Relaxed structures: Nb5Ru6Pd

Films of Nb5Ru6Pd were cut with (001) or (010) faces. Each has the bulk's composition, and bare surfaces. Indices refer to the conventional cell of the ordered crystal (Immm). The in-plane lattice was held at the bulk's, and all atoms relaxed.

The (010) surface of Nb5Ru6Pd (Immm), 10.1 Å film, relaxed in r2SCAN:
36
Lattice="12.8229 0 0 0 4.3238 0 0 0 22.837" pbc="T T F"
Ru 6.411 0 6.678
Ru 4.025 2.162 6.846
Ru 8.798 2.162 6.846
Nb 6.411 2.162 7.94
Nb 4.119 0 8.049
Nb 8.704 0 8.049
Pd 0 0 8.14
Nb 1.832 2.162 8.123
Nb 10.991 2.162 8.123
Ru 6.411 0 9.535
Ru 4.233 2.162 9.704
Ru 8.59 2.162 9.704
Ru 2.205 0 9.856
Ru 10.618 0 9.856
Ru 0 2.162 9.912
Nb 0 0 11.418
Nb 4.586 0 11.418
Nb 8.237 0 11.418
Nb 2.272 2.162 11.418
Pd 6.411 2.162 11.418
Nb 10.551 2.162 11.418
Ru 0 2.162 12.925
Ru 2.205 0 12.981
Ru 10.618 0 12.981
Ru 4.233 2.162 13.133
Ru 8.59 2.162 13.133
Ru 6.411 0 13.302
Pd 0 0 14.697
Nb 1.832 2.162 14.714
Nb 10.991 2.162 14.714
Nb 4.119 0 14.788
Nb 8.704 0 14.788
Nb 6.411 2.162 14.897
Ru 4.025 2.162 15.991
Ru 8.798 2.162 15.991
Ru 6.411 0 16.159

The (010) surface of Nb5Ru6Pd (Immm), 10.1 Å film, relaxed in PBEsol:
36
Lattice="12.7095 0 0 0 4.2849 0 0 0 22.837" pbc="T T F"
Ru 6.355 0 6.681
Ru 3.993 2.142 6.838
Ru 8.717 2.142 6.838
Nb 6.355 2.142 7.939
Nb 4.082 0 8.048
Nb 8.628 0 8.048
Pd 0 0 8.144
Nb 1.819 2.142 8.125
Nb 10.891 2.142 8.125
Ru 6.355 0 9.537
Ru 4.198 2.142 9.691
Ru 8.512 2.142 9.691
Ru 2.179 0 9.847
Ru 10.53 0 9.847
Ru 0 2.142 9.91
Nb 0 0 11.418
Nb 4.543 0 11.418
Nb 8.166 0 11.418
Nb 2.258 2.142 11.418
Pd 6.355 2.142 11.418
Nb 10.452 2.142 11.418
Ru 0 2.142 12.927
Ru 2.179 0 12.99
Ru 10.53 0 12.99
Ru 4.198 2.142 13.146
Ru 8.512 2.142 13.146
Ru 6.355 0 13.3
Pd 0 0 14.693
Nb 1.819 2.142 14.712
Nb 10.891 2.142 14.712
Nb 4.082 0 14.789
Nb 8.628 0 14.789
Nb 6.355 2.142 14.898
Ru 3.993 2.142 15.999
Ru 8.717 2.142 15.999
Ru 6.355 0 16.156
